Relaxed structures: In2Ga2STe5

In In2Ga2STe5, every In atom was replaced by Al or Sb. Each began in the structure of In2Ga2STe5, and the atoms and the lattice relaxed within its symmetry.

In2Ga2STe5 (Cm), relaxed in r2SCAN (VASP):
{"group": "Cm", "cell": {"a": 14.119, "b": 4.204, "c": 12.247, "beta": 114.86}, "sites": [["Ga", "2a", 0.1568, 0.5, 0.3215], ["Ga", "2a", 0.3407, 0, 0.1718], ["In", "2a", 0.1738, 0.5, 0.8285], ["In", "2a", 0.3388, 0, 0.6701], ["S", "2a", 0.3363, 0.5, 0.7911], ["Te", "2a", 0.0044, 0.5, 0.6112], ["Te", "2a", 0.1498, 0, 0.4549], ["Te", "2a", 0.1625, 0, 0.9756], ["Te", "2a", 0.3398, 0.5, 0.308], ["Te", "2a", 0.497, 0, 0.1173]]}

Al2Ga2STe5 (Cm), relaxed in r2SCAN (VASP):
{"group": "Cm", "cell": {"a": 13.784, "b": 4.085, "c": 11.951, "beta": 114.59}, "sites": [["Al", "2a", 0.1703, 0.5, 0.821], ["Al", "2a", 0.3331, 0, 0.678], ["Ga", "2a", 0.1631, 0.5, 0.3287], ["Ga", "2a", 0.3439, 0, 0.166], ["S", "2a", 0.3173, 0.5, 0.7759], ["Te", "2a", 0.0067, 0.5, 0.1164], ["Te", "2a", 0.1571, 0, 0.469], ["Te", "2a", 0.1666, 0, 0.959], ["Te", "2a", 0.3472, 0.5, 0.3094], ["Te", "2a", 0.4947, 0, 0.6267]]}

Al2Ga2STe5 (Cm), relaxed in PBEsol (VASP):
{"group": "Cm", "cell": {"a": 13.587, "b": 4.049, "c": 11.713, "beta": 114.57}, "sites": [["Al", "2a", 0.1704, 0.5, 0.8206], ["Al", "2a", 0.3341, 0, 0.6783], ["Ga", "2a", 0.1629, 0.5, 0.3281], ["Ga", "2a", 0.3437, 0, 0.166], ["S", "2a", 0.3239, 0.5, 0.7829], ["Te", "2a", 0.0062, 0.5, 0.1099], ["Te", "2a", 0.1518, 0, 0.4698], ["Te", "2a", 0.1603, 0, 0.9601], ["Te", "2a", 0.352, 0.5, 0.3157], ["Te", "2a", 0.4946, 0, 0.6185]]}

Sb2Ga2STe5 (Cm), unstable to distortion according to a learned potential, relaxed in r2SCAN (VASP):
{"group": "Cm", "cell": {"a": 13.851, "b": 4.068, "c": 13.467, "beta": 109.03}, "sites": [["Ga", "2a", 0.1829, 0, 0.8376], ["Ga", "2a", 0.3985, 0, 0.7109], ["S", "2a", 0.0367, 0, 0.2276], ["Sb", "2a", 0.1121, 0.5, 0.3406], ["Sb", "2a", 0.2854, 0.5, 0.1007], ["Te", "2a", 0.095, 0.5, 0.7169], ["Te", "2a", 0.1302, 0, 0.0133], ["Te", "2a", 0.3057, 0.5, 0.3134], ["Te", "2a", 0.3229, 0.5, 0.5909], ["Te", "2a", 0.3806, 0, 0.8981]]}

Sb2Ga2STe5 (Cm), unstable to distortion according to a learned potential, relaxed in PBEsol (VASP):
{"group": "Cm", "cell": {"a": 13.449, "b": 4.055, "c": 12.921, "beta": 110.49}, "sites": [["Ga", "2a", 0.182, 0, 0.8348], ["Ga", "2a", 0.4034, 0, 0.7169], ["S", "2a", 0.0315, 0, 0.2203], ["Sb", "2a", 0.1108, 0.5, 0.3421], ["Sb", "2a", 0.2896, 0.5, 0.0965], ["Te", "2a", 0.0954, 0.5, 0.702], ["Te", "2a", 0.1222, 0, 0.0105], ["Te", "2a", 0.3124, 0.5, 0.3214], ["Te", "2a", 0.314, 0.5, 0.5918], ["Te", "2a", 0.3887, 0, 0.9135]]}
